Crystal record: SnGeSi2Se8 (P3)

SnGeSi2Se8 was built from SnGeSi2O8 (P3; itself made from SiO2 by substitution) by replacing O by Se.

The geometry is from r2SCAN (VASP, 520 eV cutoff) under symmetry constraints. Values from PBE (VASP) and the machine-learned potential MACE-MPA-0 follow a separate relaxation.

Computing times, on virtual CPUs of a shared server
Method | k-points | One run
r2SCAN (VASP) | 6×6×3 | 2.7 min on 8 CPUs
PBE (VASP) | 6×6×3 | 3.5 min on 2 CPUs
MACE-MPA-0 | n/a | under 1 s on 1 CPU
One run is the wall time to compute the 12-atom cell from scratch, at fixed geometry with those k-points, plus any analysis of its bands, orbitals and charges, which differs between methods.

A machine-learned potential finds that this structure, once disturbed, distorts and gains at least 217 meV per atom. The density of states is a broadened average over interpolated bands, and can be 20% or more from the value at the Fermi level itself.

The crystal is trigonal (P3). Its primitive cell in extended XYZ format, in Å:
12
Lattice="6.4753 0 0 -3.2376 5.6078 0 0 0 12.2751" pbc="T T T"
Se -0.933 5.515 12.196
Se 1.112 5.297 6.187
Se -1.906 3.922 6.187
Se -1.072 2.042 12.196
Se 0.794 1.996 6.187
Se 0 0 9.199
Se 3.238 1.869 2.927
Se 2.005 3.659 12.196
Si 0 0 6.977
Si 3.238 1.869 0.711
Ge 0 0 11.606
Sn 3.238 1.869 5.491

Property | Method and value
Band gap (eV) | r2SCAN gives 0.15, PBE gives 0.00
Formation energy (eV/atom) | r2SCAN gives −0.132, PBE gives −0.103, MACE-MPA-0 gives −0.149
Volume per atom (Å³) | r2SCAN gives 37.14, PBE gives 38.47, MACE-MPA-0 gives 39.41
Density of states within 0.4 eV of E_F (states/eV per atom) | PBE gives 0.33

At 0 K, MACE-MPA-0 finds it unstable, with imaginary vibration at the zone centre (down to 87i cm⁻¹).